Relaxed structures: Cd3SSeTe

The amount of I in Cd3SSeTe was varied, by putting it in place of one S atom (site 1 of 2) in cells of 36 and 24 atoms. In each cell the atoms and the lattice relaxed.

I substituting for S (site 1 of 2) in Cd3SSeTe (P3m1), 16.7% I, relaxed in PBE (VASP):
{"group": "P31m", "cell": {"a": 7.771, "c": 21.723}, "sites": [["Cd", "1a", 0, 0, 0.1893], ["Cd", "1a", 0, 0, 0.515], ["Cd", "1a", 0, 0, 0.8175], ["Cd", "2b", "1/3", "2/3", 0.1824], ["Cd", "2b", "1/3", "2/3", 0.4967], ["Cd", "2b", "1/3", "2/3", 0.8212], ["Cd", "3c", 0, 0.3293, 0.0019], ["Cd", "3c", 0, 0.337, 0.6605], ["Cd", "3c", 0, 0.385, 0.3323], ["I", "1a", 0, 0, 0.3717], ["S", "2b", "1/3", "2/3", 0.3746], ["S", "3c", 0, 0.3381, 0.2166], ["Se", "1a", 0, 0, 0.6938], ["Se", "2b", "1/3", "2/3", 0.6973], ["Se", "3c", 0, 0.3385, 0.5341], ["Te", "1a", 0, 0, 0.0562], ["Te", "2b", "1/3", "2/3", 0.0511], ["Te", "3c", 0, 0.3308, 0.8707]]}

I substituting for S (site 1 of 2) in Cd3SSeTe (P3m1), 25% I, spin-polarized, relaxed in PBE (VASP):
24
Lattice="4.4708 0 0 -2.2354 -3.8718 0 0 0 -44.4833" pbc="T T T"
Cd 0 -2.581 -44.071
Te 0 -2.581 -41.234
Cd 0 0 -40.11
Se 0 0 -37.439
Cd 0 -2.581 -36.597
Se 0 -2.581 -33.908
Cd 0 0 -33.072
S 0 0 -30.494
Cd 0 -2.581 -29.835
S 0 -2.581 -27.253
Cd 0 0 -26.61
Te 0 0 -23.716
Cd 0 -2.581 -22.626
Te 0 -2.581 -19.752
Cd 0 0 -18.663
Se 0 0 -15.951
Cd 0 -2.581 -15.16
Se 0 -2.581 -12.412
Cd 0 0 -11.707
I 0 0 -8.638
Cd 0 -2.581 -6.88
S 0 -2.581 -4.327
Cd 0 0 -3.571
Te 0 0 -0.717
